Relaxed structures: SnPbGe2

The Pb and Sn atoms of SnPbGe2 were arranged in different patterns on the sites that they share. All patterns used one cell of 16 atoms with 8 of these sites, and the atoms and the lattice relaxed.

SnPbGe2 (Cc), relaxed in PBEsol (GPAW):
{"group": "Cc", "cell": {"a": 8.754, "b": 15.147, "c": 8.417, "beta": 121.29}, "sites": [["Ge", "4a", 0.1199, 0.2926, 0.4997], ["Ge", "4a", 0.1286, 0.2093, 0.9995], ["Ge", "4a", 0.368, 0.4569, 0.9923], ["Ge", "4a", 0.3806, 0.0402, 0.507], ["Pb", "4a", 0.0609, 0.0418, 0.8706], ["Pb", "4a", 0.3137, 0.208, 0.3772], ["Sn", "4a", 0.0627, 0.4587, 0.3782], ["Sn", "4a", 0.3096, 0.2913, 0.8717]]}

SnPbGe2 (Cm), relaxed in r2SCAN (VASP):
{"group": "Cm", "cell": {"a": 7.605, "b": 4.391, "c": 7.233, "beta": 90.0}, "sites": [["Ge", "2a", 0.1678, 0.5, 0.4939], ["Ge", "2a", 0.3342, 0, 0.0057], ["Pb", "2a", 0.1675, 0.5, 0.8735], ["Sn", "2a", 0.3345, 0, 0.3749]]}

SnPbGe2 (Cm), relaxed in PBEsol (GPAW):
{"group": "Cm", "cell": {"a": 7.572, "b": 4.374, "c": 7.198, "beta": 90.0}, "sites": [["Ge", "2a", 0.1677, 0.5, 0.506], ["Ge", "2a", 0.3344, 0, 0.9945], ["Pb", "2a", 0.1678, 0.5, 0.1266], ["Sn", "2a", 0.3343, 0, 0.6249]]}

SnPbGe2 (Pmn21), relaxed in r2SCAN (VASP):
{"group": "Pmn2_1", "cell": {"a": 4.389, "b": 7.619, "c": 7.226}, "sites": [["Ge", "2a", 0, 0.0768, 0.5044], ["Ge", "2a", 0, 0.4094, 0.9949], ["Pb", "2a", 0, 0.4141, 0.3738], ["Sn", "2a", 0, 0.0806, 0.875]]}

SnPbGe2 (Pmn21), relaxed in PBEsol (GPAW):
{"group": "Pmn2_1", "cell": {"a": 4.371, "b": 7.584, "c": 7.192}, "sites": [["Ge", "2a", 0, 0.0771, 0.5042], ["Ge", "2a", 0, 0.4096, 0.995], ["Pb", "2a", 0, 0.4141, 0.3738], ["Sn", "2a", 0, 0.0805, 0.875]]}
